Relaxed structures: NbWCrN3

In NbWCrN3, one Cr atom in 4 was replaced by Al or Fe. All runs used one cell of 24 atoms, in which the atoms and the lattice relaxed.

Al substituting for Cr in NbWCrN3 (Cm), 1 in 4, spin-polarized, relaxed in PBEsol:
24
Lattice="-5.799 0 0 2.8995 4.9693 0.5026 2.8995 -0.8382 -8.2011" pbc="T T T"
Nb -2.899 -0.556 -6.875
Nb 0 -0.551 -6.896
Nb -1.447 1.93 -6.647
Nb 1.447 1.93 -6.647
N -1.453 0.125 -5.322
N 1.453 0.125 -5.322
N 0 2.609 -5.071
N 2.899 2.61 -5.104
W -1.456 1.651 -3.808
W 1.456 1.651 -3.808
W 2.899 4.124 -3.567
W 0 4.126 -3.507
N -4.408 -0.116 -2.631
N -1.391 -0.116 -2.631
N -2.9 2.346 -2.444
N 0 2.283 -2.394
Cr -2.899 0.531 -1.323
Al 0 0.555 -1.3
Cr -1.443 3.04 -1.059
Cr 1.443 3.04 -1.059
N -4.373 1.244 -0.023
N -1.426 1.244 -0.023
N -2.9 3.759 0.225
N 0 3.725 0.251

Al substituting for Cr in NbWCrN3 (Cm), 1 in 4, spin-polarized, relaxed in r2SCAN:
24
Lattice="-5.832 0 0 2.916 5.0104 0.5021 2.916 -0.8366 -8.2769" pbc="T T T"
Nb 0 -0.557 -6.955
Nb -2.916 -0.555 -6.937
Nb -1.459 1.952 -6.702
Nb 1.459 1.952 -6.702
N -1.463 0.132 -5.37
N 1.463 0.132 -5.37
N 0 2.64 -5.116
N 2.916 2.64 -5.144
W -1.464 1.67 -3.852
W 1.464 1.67 -3.852
W 0 4.166 -3.571
W 2.916 4.172 -3.612
N -4.432 -0.115 -2.653
N -1.4 -0.115 -2.653
N -2.916 2.382 -2.479
N 0 2.306 -2.415
Cr -2.916 0.557 -1.339
Al 0 0.553 -1.307
Cr -1.455 3.057 -1.082
Cr 1.455 3.057 -1.082
N -4.408 1.25 -0.025
N -1.424 1.25 -0.025
N -2.916 3.795 0.226
N 0 3.746 0.271

Al substituting for Cr in NbWCrN3 (Cm), 1 in 4, spin-polarized, relaxed in HSE06 (doubtful):
24
Lattice="-5.7572 0 0 2.8786 5.0758 0.2544 2.8786 -0.4309 -8.3559" pbc="T T T"
N 2.879 3.109 -8.163
Nb -2.879 -0.332 -6.967
Nb 0 -0.34 -7.009
Nb -1.443 2.205 -6.885
Nb 1.443 2.205 -6.885
N -1.439 0.447 -5.462
N 1.439 0.447 -5.462
N 2.879 2.984 -5.359
N 0 2.987 -5.342
W -1.435 2.067 -4.032
W 1.435 2.067 -4.032
W 0 4.606 -3.875
W 2.879 4.6 -3.908
N -4.375 0.344 -2.817
N -1.382 0.344 -2.817
N -2.879 2.879 -2.75
N 0 2.851 -2.738
Cr -2.879 0.492 -1.339
Al 0 0.363 -1.241
Cr -1.425 3.017 -1.221
Cr 1.425 3.017 -1.221
N -4.36 1.005 0.024
N -1.397 1.005 0.024
N -2.879 3.649 0.109

Fe substituting for Cr in NbWCrN3 (Cm), 1 in 4, spin-polarized, relaxed in PBEsol:
24
Lattice="-5.7395 0 0 2.8698 5.0115 0.234 2.8698 -0.3915 -8.3383" pbc="T T T"
Nb -2.87 -0.263 -7.013
Nb 0 -0.261 -7.001
Nb -1.437 2.236 -6.873
Nb 1.437 2.236 -6.873
N -1.435 0.503 -5.458
N 1.435 0.503 -5.458
N 0 3.01 -5.336
N 2.87 3.011 -5.328
W -1.434 2.103 -4.013
W 1.434 2.103 -4.013
W 0 4.61 -3.907
W 2.87 4.612 -3.888
N -4.286 0.397 -2.84
N -1.453 0.397 -2.84
N -2.87 2.896 -2.711
N 0 2.89 -2.705
Fe 0 0.136 -1.317
Cr -2.87 0.34 -1.304
Cr -1.46 2.819 -1.167
Cr 1.46 2.819 -1.167
N -4.297 1.04 -0.01
N -1.443 1.04 -0.01
N -2.87 3.505 0.098
N 0 3.519 0.095

Fe substituting for Cr in NbWCrN3 (Cm), 1 in 4, spin-polarized, relaxed in r2SCAN:
24
Lattice="-5.7866 0 0 2.8933 5.0628 0.2329 2.8933 -0.3895 -8.4296" pbc="T T T"
Nb -2.893 -0.273 -7.087
Nb 0 -0.275 -7.073
Nb -1.45 2.246 -6.939
Nb 1.45 2.246 -6.939
N -1.447 0.498 -5.516
N 1.447 0.498 -5.516
N 0 3.032 -5.388
N 2.893 3.032 -5.385
W -1.445 2.119 -4.07
W 1.445 2.119 -4.07
W 0 4.649 -3.965
W 2.893 4.653 -3.956
N -4.329 0.394 -2.903
N -1.457 0.394 -2.903
N -2.893 2.923 -2.76
N 0 2.911 -2.759
Fe 0 0.155 -1.337
Cr -2.893 0.433 -1.347
Cr -1.456 2.917 -1.183
Cr 1.456 2.917 -1.183
N -4.337 1.038 0.018
N -1.449 1.038 0.018
N -2.893 3.535 0.128
N 0 3.533 0.149

Fe substituting for Cr in NbWCrN3 (Cm), 1 in 4, spin-polarized, relaxed in HSE06:
24
Lattice="-5.7662 0 0 2.8831 5.0573 0.2067 2.8831 -0.3439 -8.4614" pbc="T T T"
N -1.427 0.631 -8.367
N 1.426 0.631 -8.367
N 2.883 3.135 -8.293
Nb -2.883 -0.261 -7.088
Nb 0 -0.27 -7.087
Nb -1.441 2.254 -6.985
Nb 1.441 2.254 -6.985
N -1.439 0.518 -5.527
N 1.439 0.518 -5.527
N 0 3.044 -5.423
N 2.883 3.045 -5.422
W -1.442 2.142 -4.122
W 1.442 2.142 -4.122
W 0 4.672 -4.025
W 2.883 4.675 -4.01
N -4.31 0.426 -2.947
N -1.456 0.426 -2.947
N -2.883 2.948 -2.832
N 0 2.94 -2.831
Cr -2.883 0.491 -1.361
Fe 0 0.254 -1.316
Cr -1.434 2.984 -1.243
Cr 1.434 2.984 -1.243
N -2.883 3.522 0.137
